Relaxed structures: BaWO4

A uniaxial stress strained BaWO4 along [001]. Positive strain is tensile. The atoms and the rest of the lattice relaxed, so that the only stress is the imposed one.

BaWO4 (I41/a), relaxed in HSE06 (VASP):
{"group": "I4_1/a", "origin": 2, "cell": {"a": 5.659, "c": 12.717}, "sites": [["Ba", "4a", 0, 0.25, 0.125], ["O", "16f", 0.1237, 0.0195, 0.7032], ["W", "4b", 0, 0.25, 0.625]]}

BaWO4 (I41/a), relaxed in PBEsol (Quantum ESPRESSO):
{"group": "I4_1/a", "origin": 2, "cell": {"a": 5.621, "c": 12.578}, "sites": [["Ba", "4a", 0, 0.25, 0.125], ["O", "16f", 0.1297, 0.0193, 0.7047], ["W", "4b", 0, 0.25, 0.625]]}

BaWO4 (I41/a), relaxed in mBEEF (VASP):
{"group": "I4_1/a", "origin": 2, "cell": {"a": 5.677, "c": 12.893}, "sites": [["Ba", "4a", 0, 0.25, 0.125], ["O", "16f", 0.1198, 0.0185, 0.7021], ["W", "4b", 0, 0.25, 0.625]]}

BaWO4 (I41/a), -1.2% uniaxial strain along [001], relaxed in HSE06 (VASP):
{"group": "I4_1/a", "origin": 2, "cell": {"a": 5.679, "c": 12.563}, "sites": [["Ba", "4a", 0, 0.25, 0.125], ["O", "16f", 0.1251, 0.021, 0.704], ["W", "4b", 0, 0.25, 0.625]]}

BaWO4 (I41/a), -1.2% uniaxial strain along [001], relaxed in PBEsol (Quantum ESPRESSO):
{"group": "I4_1/a", "origin": 2, "cell": {"a": 5.64, "c": 12.432}, "sites": [["Ba", "4a", 0, 0.25, 0.125], ["O", "16f", 0.1313, 0.0209, 0.7054], ["W", "4b", 0, 0.25, 0.625]]}

BaWO4 (I41/a), -1.2% uniaxial strain along [001], relaxed in r2SCAN (VASP):
{"group": "I4_1/a", "origin": 2, "cell": {"a": 5.672, "c": 12.512}, "sites": [["Ba", "4a", 0, 0.25, 0.125], ["O", "16f", 0.1288, 0.0212, 0.7049], ["W", "4b", 0, 0.25, 0.625]]}

BaWO4 (I41/a), -1.2% uniaxial strain along [001], relaxed in mBEEF (VASP):
{"group": "I4_1/a", "origin": 2, "cell": {"a": 5.699, "c": 12.732}, "sites": [["Ba", "4a", 0, 0.25, 0.125], ["O", "16f", 0.1211, 0.0199, 0.7029], ["W", "4b", 0, 0.25, 0.625]]}

BaWO4 (I41/a), -2.4% uniaxial strain along [001], relaxed in HSE06 (VASP):
{"group": "I4_1/a", "origin": 2, "cell": {"a": 5.699, "c": 12.411}, "sites": [["Ba", "4a", 0, 0.25, 0.125], ["O", "16f", 0.1265, 0.0226, 0.7048], ["W", "4b", 0, 0.25, 0.625]]}

BaWO4 (I41/a), -2.4% uniaxial strain along [001], relaxed in PBEsol (Quantum ESPRESSO):
{"group": "I4_1/a", "origin": 2, "cell": {"a": 5.659, "c": 12.281}, "sites": [["Ba", "4a", 0, 0.25, 0.125], ["O", "16f", 0.1333, 0.0228, 0.7063], ["W", "4b", 0, 0.25, 0.625]]}

BaWO4 (I41/a), -2.4% uniaxial strain along [001], relaxed in r2SCAN (VASP):
{"group": "I4_1/a", "origin": 2, "cell": {"a": 5.692, "c": 12.36}, "sites": [["Ba", "4a", 0, 0.25, 0.125], ["O", "16f", 0.1307, 0.023, 0.7057], ["W", "4b", 0, 0.25, 0.625]]}

BaWO4 (I41/a), -2.4% uniaxial strain along [001], relaxed in mBEEF (VASP):
{"group": "I4_1/a", "origin": 2, "cell": {"a": 5.72, "c": 12.578}, "sites": [["Ba", "4a", 0, 0.25, 0.125], ["O", "16f", 0.1222, 0.0214, 0.7037], ["W", "4b", 0, 0.25, 0.625]]}

BaWO4 (I41/a), -3.6% uniaxial strain along [001], relaxed in HSE06 (VASP):
{"group": "I4_1/a", "origin": 2, "cell": {"a": 5.72, "c": 12.258}, "sites": [["Ba", "4a", 0, 0.25, 0.125], ["O", "16f", 0.128, 0.0243, 0.7057], ["W", "4b", 0, 0.25, 0.625]]}

BaWO4 (I41/a), -3.6% uniaxial strain along [001], relaxed in PBEsol (Quantum ESPRESSO):
{"group": "I4_1/a", "origin": 2, "cell": {"a": 5.68, "c": 12.13}, "sites": [["Ba", "4a", 0, 0.25, 0.125], ["O", "16f", 0.1353, 0.0247, 0.7071], ["W", "4b", 0, 0.25, 0.625]]}

BaWO4 (I41/a), -3.6% uniaxial strain along [001], relaxed in r2SCAN (VASP):
{"group": "I4_1/a", "origin": 2, "cell": {"a": 5.712, "c": 12.208}, "sites": [["Ba", "4a", 0, 0.25, 0.125], ["O", "16f", 0.1326, 0.0249, 0.7065], ["W", "4b", 0, 0.25, 0.625]]}

BaWO4 (I41/a), -3.6% uniaxial strain along [001], relaxed in mBEEF (VASP):
{"group": "I4_1/a", "origin": 2, "cell": {"a": 5.742, "c": 12.423}, "sites": [["Ba", "4a", 0, 0.25, 0.125], ["O", "16f", 0.1234, 0.023, 0.7046], ["W", "4b", 0, 0.25, 0.625]]}

BaWO4 (I41/a), -3.6% uniaxial strain along [001], other dimensions held, relaxed in HSE06 (VASP):
{"group": "I4_1/a", "origin": 2, "cell": {"a": 5.66, "c": 12.258}, "sites": [["Ba", "4a", 0, 0.25, 0.125], ["O", "16f", 0.1311, 0.0234, 0.7058], ["W", "4b", 0, 0.25, 0.625]]}

BaWO4 (I41/a), -3.6% uniaxial strain along [001], other dimensions held, relaxed in PBEsol (Quantum ESPRESSO):
{"group": "I4_1/a", "origin": 2, "cell": {"a": 5.621, "c": 12.13}, "sites": [["Ba", "4a", 0, 0.25, 0.125], ["O", "16f", 0.138, 0.0239, 0.7073], ["W", "4b", 0, 0.25, 0.625]]}

BaWO4 (I41/a), -3.6% uniaxial strain along [001], other dimensions held, relaxed in r2SCAN (VASP):
{"group": "I4_1/a", "origin": 2, "cell": {"a": 5.653, "c": 12.208}, "sites": [["Ba", "4a", 0, 0.25, 0.125], ["O", "16f", 0.1352, 0.024, 0.7067], ["W", "4b", 0, 0.25, 0.625]]}

BaWO4 (I41/a), -3.6% uniaxial strain along [001], other dimensions held, relaxed in mBEEF (VASP):
{"group": "I4_1/a", "origin": 2, "cell": {"a": 5.679, "c": 12.423}, "sites": [["Ba", "4a", 0, 0.25, 0.125], ["O", "16f", 0.1265, 0.022, 0.7046], ["W", "4b", 0, 0.25, 0.625]]}
